Relaxed structures: WSi2

The outermost plane of W on both faces of a (110) film of WSi2 was replaced by Nb, Mo or Ta. The film has 15 atoms in its cell. They relaxed, at the in-plane lattice that an earlier step gave it.

A (110) film of WSi2, about 11 Å thick, relaxed in PBEsol (VASP):
15
Lattice="4.519 0.0002 0 -2.2477 3.9203 0 0 0 22.0615" pbc="T T F"
Si 3.426 0.633 6.459
Si -1.155 3.287 6.459
W 1.136 1.96 6.613
Si 2.257 1.311 8.745
Si 0.014 2.61 8.745
W 0 0 8.795
Si 3.388 0.656 11.031
W 1.136 1.96 11.031
Si -1.116 3.265 11.031
W 0 0 13.266
Si 2.257 1.311 13.316
Si 0.014 2.61 13.316
W 1.136 1.96 15.449
Si 3.426 0.633 15.602
Si -1.155 3.287 15.602

A (110) film of WSi2, about 11 Å thick, with Nb for the outermost W, relaxed in PBEsol (VASP):
15
Lattice="4.519 0.0002 0 -2.2477 3.9203 0 0 0 22.1427" pbc="T T F"
Nb 1.136 1.96 6.496
Si 3.41 0.642 6.579
Si -1.139 3.278 6.579
W 0 0 8.832
Si 2.245 1.318 8.781
Si 0.026 2.603 8.781
Si 3.385 0.657 11.071
W 1.136 1.96 11.071
Si -1.114 3.264 11.071
W 0 0 13.311
Si 2.245 1.318 13.362
Si 0.026 2.603 13.362
Si 3.41 0.642 15.564
Nb 1.136 1.96 15.647
Si -1.139 3.278 15.564

A (110) film of WSi2, about 11 Å thick, with Mo for the outermost W, relaxed in PBEsol (VASP):
15
Lattice="4.519 0.0002 0 -2.2477 3.9203 0 0 0 22.1427" pbc="T T F"
Si 3.424 0.635 6.535
Si -1.152 3.286 6.535
Mo 1.136 1.96 6.649
W 0 0 8.832
Si 2.254 1.313 8.784
Si 0.018 2.608 8.784
Si 3.388 0.655 11.071
W 1.136 1.96 11.071
Si -1.117 3.265 11.071
W 0 0 13.311
Si 2.254 1.313 13.358
Si 0.018 2.608 13.358
Mo 1.136 1.96 15.494
Si 3.424 0.635 15.607
Si -1.152 3.286 15.607

A (110) film of WSi2, about 11 Å thick, with Ta for the outermost W, relaxed in PBEsol (VASP):
15
Lattice="4.519 0.0002 0 -2.2477 3.9203 0 0 0 22.1427" pbc="T T F"
Ta 1.136 1.96 6.517
Si 3.413 0.641 6.551
Si -1.142 3.28 6.551
W 0 0 8.833
Si 2.248 1.316 8.782
Si 0.023 2.605 8.782
Si 3.385 0.657 11.071
W 1.136 1.96 11.071
Si -1.114 3.263 11.071
W 0 0 13.31
Si 2.248 1.316 13.36
Si 0.023 2.605 13.36
Si 3.413 0.641 15.592
Ta 1.136 1.96 15.626
Si -1.142 3.28 15.592
